Relaxed structures: CdHgS2

In CdHgS2, one Hg atom in 7 was replaced by In or Au. All runs used one cell of 28 atoms, in which the atoms and the lattice relaxed.

CdHgS2 (R-3m), relaxed in r2SCAN:
{"group": "R-3m", "cell": {"a": 4.107, "c": 21.793}, "sites": [["Cd", "3b", 0, 0, 0.5], ["Hg", "3a", 0, 0, 0], ["S", "6c", 0, 0, 0.1063]]}

CdHgS2 (R-3m), relaxed in PBEsol:
{"group": "R-3m", "cell": {"a": 4.084, "c": 21.533}, "sites": [["Cd", "3b", 0, 0, 0.5], ["Hg", "3a", 0, 0, 0], ["S", "6c", 0, 0, 0.1072]]}

In substituting for Hg in CdHgS2 (R-3m), 1 in 7, relaxed in r2SCAN:
{"group": "R-3", "cell": {"a": 10.835, "c": 21.977}, "sites": [["Cd", "3b", 0, 0, 0.5], ["Cd", "18f", 0.0477, 0.2386, 0.1708], ["Hg", "18f", 0.0524, 0.2458, 0.6658], ["In", "3a", 0, 0, 0], ["S", "6c", 0, 0, 0.1101], ["S", "18f", 0.0489, 0.2414, 0.7714], ["S", "18f", 0.0506, 0.2396, 0.5601]]}

In substituting for Hg in CdHgS2 (R-3m), 1 in 7, relaxed in PBEsol:
{"group": "R-3", "cell": {"a": 10.753, "c": 21.702}, "sites": [["Cd", "3b", 0, 0, 0.5], ["Cd", "18f", 0.0469, 0.2399, 0.1706], ["Hg", "18f", 0.0546, 0.2477, 0.6662], ["In", "3a", 0, 0, 0], ["S", "6c", 0, 0, 0.1097], ["S", "18f", 0.0479, 0.2399, 0.7729], ["S", "18f", 0.0523, 0.2401, 0.5596]]}

Au substituting for Hg in CdHgS2 (R-3m), 1 in 7, spin-polarized, relaxed in r2SCAN:
{"group": "R-3", "cell": {"a": 10.769, "c": 21.82}, "sites": [["Au", "3a", 0, 0, 0], ["Cd", "3b", 0, 0, 0.5], ["Cd", "18f", 0.0474, 0.8135, 0.165], ["Hg", "18f", 0.0516, 0.8067, 0.6659], ["S", "6c", 0, 0, 0.1041], ["S", "18f", 0.0459, 0.807, 0.5599], ["S", "18f", 0.0492, 0.809, 0.772]]}

Au substituting for Hg in CdHgS2 (R-3m), 1 in 7, spin-polarized, relaxed in PBEsol:
{"group": "R-3", "cell": {"a": 10.705, "c": 21.564}, "sites": [["Au", "3a", 0, 0, 0], ["Cd", "3b", 0, 0, 0.5], ["Cd", "18f", 0.0474, 0.8136, 0.165], ["Hg", "18f", 0.0518, 0.8063, 0.6659], ["S", "6c", 0, 0, 0.1048], ["S", "18f", 0.0457, 0.8067, 0.5588], ["S", "18f", 0.0492, 0.8089, 0.7728]]}
